Computed properties of Ta2RuAl (I4/mmm)

This crystal was built from Ta2RuCu (I4/mmm; itself made from TaRu by substitution) by replacing Cu by Al.

PBEsol: plane-wave DFT, gave the structure
PET-OMAD-S: machine-learned potential, relaxed for itself

Computing times, on virtual CPUs of a shared Intel Xeon (Granite Rapids) server
Method | k-points | One run
PBEsol | 13×13×13 | 52 s on 1 CPU
r2SCAN | 13×13×13 | 1.8 min on 1 CPU
PET-OMAD-S | n/a | under 1 s on 1 CPU
One run is the wall time to compute the 4-atom cell from scratch, at fixed geometry with those k-points, plus any analysis of its bands, orbitals and charges, which differs between methods.

A machine-learned potential finds that this structure, once disturbed, distorts and gains at least 131 meV per atom. The plasma energy is the unscreened one, from the bands' slopes on the Fermi surface, which was sampled on a fine grid of its own, and not on the k-mesh. It is not the plasmon's energy, which is shifted by transitions between bands. Among metals that have been measured, Drude fits to optical data mostly come within 10% of such values for simple and noble metals. They are up to about 40% lower for transition metals and their compounds, and lower still for strongly correlated ones. The mean over directions is a root mean square. Spin-orbit coupling can matter with Ta: in tests on metals with 5d elements, it lowered the plasma energy by 5% typically and 17% at most. The product ρλ of resistivity and mean free path follows from the Fermi surface alone, which was sampled on a fine grid of its own, and not on the k-mesh. It assumes one mean free path λ for all electrons, and gives neither ρ nor λ by itself. The smaller it is, the less resistivity a thin film's or wire's surfaces add. As a guide to real films it is rough: among metals that have been measured, fits to resistivity against thickness match it for some, and are larger for most, at times tenfold. The mean over directions is a harmonic one. Spin-orbit coupling can matter with Ta: in tests on W and Pt, it raised ρλ by 10 to 25%.

The crystal is tetragonal (I4/mmm). Its primitive cell in POSCAR format:
Ta2RuAl
1.0
-1.9264 1.9264 4.2445
1.9264 -1.9264 4.2445
1.9264 1.9264 -4.2445
Al Ru Ta
1 1 2
Direct
0.5 0.5 0
0 0 0
0.75 0.25 0.5
0.25 0.75 0.5

At 0 K, PBEsol finds it unstable against strain, though r2SCAN in a DFT program finds no imaginary vibration at the zone centre.

Formation energy (eV/atom): PBEsol gives −0.177, PET-OMAD-S gives −0.189
Volume per atom (Å³): PBEsol gives 15.75, PET-OMAD-S gives 15.82
Drude plasma energy (mean over directions), in eV: PBEsol gives 5.59
Resistivity times mean free path, ρλ (mean over directions), in 10⁻¹⁶ Ω m²: PBEsol gives 7.45

It has no band gap in PBEsol, and the states at the Fermi level are mainly Ta d and Ru d.